Relaxed structures: Ni3Se4

Films of Ni3Se4 with (001) faces were cut to different thicknesses. Each has the bulk's composition, and bare surfaces. The in-plane lattice was held at the bulk's, and all atoms relaxed.

The (001) surface of Ni3Se4 (C2/m), 5.3 Å film, relaxed in r2SCAN (VASP):
7
Lattice="3.6246 0 0 -1.8123 6.0257 0 0 0 17.8207" pbc="T T F"
Se 1.812 2.04 6.679
Se 0 4.34 8.14
Ni 1.812 0.499 8.282
Ni 1.812 2.805 8.91
Ni 1.812 5.111 9.539
Se 0 1.271 9.681
Se 1.812 3.57 11.142

The (001) surface of Ni3Se4 (C2/m), 10.5 Å film, relaxed in r2SCAN (VASP):
14
Lattice="3.6246 0 0 -1.8123 6.0257 0 0 0 23.081" pbc="T T F"
Se 1.812 2.451 6.581
Ni 1.812 0.494 7.692
Se 0 4.43 8.685
Ni 1.812 2.807 8.894
Se 0 1.006 9.017
Ni 1.812 5.016 10.369
Se 1.812 2.794 11.307
Se 0 5.621 11.774
Ni 0 3.4 12.712
Se 0 1.384 14.064
Ni 0 5.608 14.187
Se 1.812 3.985 14.396
Ni 1.812 1.896 15.389
Se 0 5.965 16.5

The (001) surface of Ni3Se4 (C2/m), 15.8 Å film, relaxed in r2SCAN (VASP):
21
Lattice="3.6246 0 0 -1.8123 6.0257 0 0 0 28.3413" pbc="T T F"
Se 1.812 2.371 6.545
Ni 1.812 0.413 7.65
Se 0 4.357 8.662
Ni 1.812 2.729 8.86
Se 0 0.923 8.977
Ni 1.812 4.932 10.341
Se 1.812 2.693 11.266
Se 0 5.543 11.736
Ni 0 3.333 12.682
Se 0 1.284 14.046
Ni 0 5.61 14.171
Se 1.812 3.91 14.295
Ni 1.812 1.862 15.659
Se 0 5.678 16.605
Se 0 2.501 17.075
Ni 0 0.263 18
Se 1.812 4.271 19.364
Ni 0 2.466 19.481
Se 1.812 0.838 19.68
Ni 0 4.781 20.691
Se 0 2.824 21.796
